Relaxed structures: AgAlTe2

Films of AgAlTe2 were cut with (010), (100) or (110) faces. Each has the bulk's composition, and bare surfaces. Indices refer to the conventional cell of the ordered crystal (Pmn21). On the cubic axes of the simpler crystal in which Al and Ag aren't told apart, (010) is of the type {110}, (100) is of the type {110} and (110) is of the type {310}. The in-plane lattice was held at the bulk's, and all atoms relaxed.

AgAlTe2 (Pmn21), relaxed in HSE06:
{"group": "Pmn2_1", "cell": {"a": 4.428, "b": 8.944, "c": 6.295}, "sites": [["Ag", "2a", 0, 0.1347, 0.9976], ["Al", "2a", 0, 0.628, 0.9564], ["Te", "2a", 0, 0.3841, 0.7112], ["Te", "2a", 0, 0.8711, 0.757]]}

The (010) surface of AgAlTe2 (Pmn21), 8.8 Å film, relaxed in HSE06:
8
Lattice="6.2958 0 0 0 4.4275 0 0 0 19.6605" pbc="T T F"
Te 1.655 2.214 6.338
Ag 0.26 0 7.128
Al 2.703 2.214 8.61
Te 4.336 0 8.834
Te 1.188 2.214 10.827
Al 5.851 0 11.051
Ag 3.408 2.214 12.533
Te 4.803 0 13.323

The (010) surface of AgAlTe2 (Pmn21), 8.8 Å film, relaxed in PBEsol:
8
Lattice="6.2171 0 0 0 4.4108 0 0 0 19.6605" pbc="T T F"
Te 1.578 2.205 6.346
Ag 0.324 0 7.244
Al 2.648 2.205 8.618
Te 4.292 0 8.803
Te 1.183 2.205 10.857
Al 5.757 0 11.043
Ag 3.433 2.205 12.417
Te 4.686 0 13.315

The (010) surface of AgAlTe2 (Pmn21), 8.8 Å film, relaxed in r2SCAN:
8
Lattice="6.2887 0 0 0 4.4285 0 0 0 19.6605" pbc="T T F"
Te 1.634 2.214 6.331
Ag 0.283 0 7.174
Al 2.694 2.214 8.604
Te 4.333 0 8.827
Te 1.189 2.214 10.833
Al 5.838 0 11.057
Ag 3.427 2.214 12.486
Te 4.779 0 13.329

The (100) surface of AgAlTe2 (Pmn21), 8.8 Å film, relaxed in HSE06:
16
Lattice="8.944 0 0 0 6.2958 0 0 0 19.6151" pbc="T T F"
Te 7.869 4.837 5.902
Te 3.665 4.416 6.501
Ag 1.268 5.814 7.05
Al 5.876 5.579 7.213
Ag 8.011 3.82 8.439
Al 3.4 2.913 8.607
Te 1.126 1.751 8.657
Te 5.64 1.37 8.841
Te 3.304 4.518 10.775
Te 7.818 4.898 10.958
Al 5.544 6.061 11.008
Ag 0.933 0.672 11.176
Al 3.068 2.431 12.402
Ag 7.676 2.666 12.565
Te 5.279 1.268 13.114
Te 1.075 1.689 13.713

The (100) surface of AgAlTe2 (Pmn21), 8.8 Å film, relaxed in PBEsol:
16
Lattice="8.7927 0 0 0 6.2171 0 0 0 19.6151" pbc="T T F"
Te 7.846 4.712 5.945
Te 3.651 4.434 6.516
Ag 1.282 5.683 7.172
Al 5.905 5.45 7.383
Ag 7.796 3.733 8.471
Al 3.341 2.935 8.606
Te 1.069 1.725 8.671
Te 5.624 1.447 8.861
Te 3.169 4.555 10.754
Te 7.724 4.833 10.944
Al 5.452 6.044 11.009
Ag 0.997 0.624 11.144
Al 2.888 2.341 12.233
Ag 7.51 2.574 12.443
Te 5.142 1.325 13.1
Te 0.947 1.604 13.67

The (100) surface of AgAlTe2 (Pmn21), 8.8 Å film, relaxed in r2SCAN:
16
Lattice="8.9198 0 0 0 6.2887 0 0 0 19.6151" pbc="T T F"
Te 7.893 4.811 5.871
Te 3.68 4.419 6.507
Ag 1.273 5.749 7.126
Al 5.921 5.53 7.256
Ag 7.973 3.915 8.44
Te 1.096 1.759 8.638
Al 3.394 2.909 8.605
Te 5.646 1.371 8.841
Te 3.274 4.516 10.774
Te 7.824 4.904 10.978
Al 5.526 6.054 11.01
Ag 0.947 0.77 11.175
Al 2.998 2.386 12.359
Ag 7.647 2.605 12.489
Te 5.24 1.275 13.108
Te 1.027 1.667 13.744

The (110) surface of AgAlTe2 (Pmn21), 7.9 Å film, relaxed in HSE06:
16
Lattice="6.2958 0 0 0 9.9797 0 0 0 20.0003" pbc="T T F"
Te 4.114 6.607 6.657
Te 1.206 9.612 7.407
Ag 3.219 1.358 7.527
Te 5.381 2.758 8.189
Al 5.408 5.289 8.359
Al 2.721 7.828 8.434
Ag 0.956 1.174 9.651
Te 1.197 6.024 9.766
Te 4.345 8.972 10.234
Ag 4.104 3.842 10.349
Al 5.869 7.168 11.567
Al 2.26 9.707 11.642
Te 2.233 2.258 11.812
Ag 0.071 3.658 12.473
Te 4.354 5.384 12.594
Te 0.967 8.388 13.343

The (110) surface of AgAlTe2 (Pmn21), 7.9 Å film, relaxed in PBEsol:
16
Lattice="6.2171 0 0 0 9.837 0 0 0 20.0003" pbc="T T F"
Te 4.212 6.582 6.673
Te 1.176 9.529 7.713
Te 5.367 2.704 8.044
Ag 3.047 1.485 8.319
Al 5.291 5.238 8.527
Al 2.819 7.719 8.484
Te 1.326 5.835 9.764
Ag 0.663 1.262 9.897
Ag 3.772 3.682 10.103
Te 4.435 8.946 10.236
Al 5.927 7.062 11.516
Al 2.183 9.543 11.473
Ag 6.155 3.46 11.681
Te 2.259 2.24 11.956
Te 4.284 5.252 12.287
Te 1.103 8.199 13.327

The (110) surface of AgAlTe2 (Pmn21), 7.9 Å film, relaxed in r2SCAN:
16
Lattice="6.2887 0 0 0 9.9585 0 0 0 20.0003" pbc="T T F"
Te 4.142 6.583 6.656
Te 1.185 9.569 7.421
Ag 3.178 1.341 7.685
Te 5.379 2.726 8.19
Al 5.388 5.268 8.404
Al 2.744 7.8 8.431
Ag 0.937 1.14 9.682
Te 1.224 5.988 9.774
Te 4.368 8.975 10.226
Ag 4.082 3.865 10.318
Al 5.888 7.164 11.569
Al 2.243 9.696 11.596
Te 2.234 2.28 11.81
Ag 0.033 3.665 12.316
Te 4.33 5.395 12.579
Te 0.997 8.381 13.344
